Relaxed structures: LaTiO2S

In LaTiO2S, every S atom was replaced by Se or Te. Each began in the structure of LaTiO2S, and the atoms and the lattice relaxed within its symmetry.

LaTiO2S (P4/mmm), unstable to distortion according to a learned potential, relaxed in AM05 (SIESTA):
{"group": "P4/mmm", "cell": {"a": 3.964, "c": 4.703}, "sites": [["La", "1a", 0, 0, 0], ["O", "2e", 0, 0.5, 0.5], ["S", "1c", 0.5, 0.5, 0], ["Ti", "1d", 0.5, 0.5, 0.5]]}

LaTiO2Se (P4/mmm), unstable to distortion according to a learned potential, relaxed in AM05 (SIESTA):
{"group": "P4/mmm", "cell": {"a": 4.023, "c": 4.935}, "sites": [["La", "1a", 0, 0, 0], ["O", "2e", 0, 0.5, 0.5], ["Se", "1c", 0.5, 0.5, 0], ["Ti", "1d", 0.5, 0.5, 0.5]]}
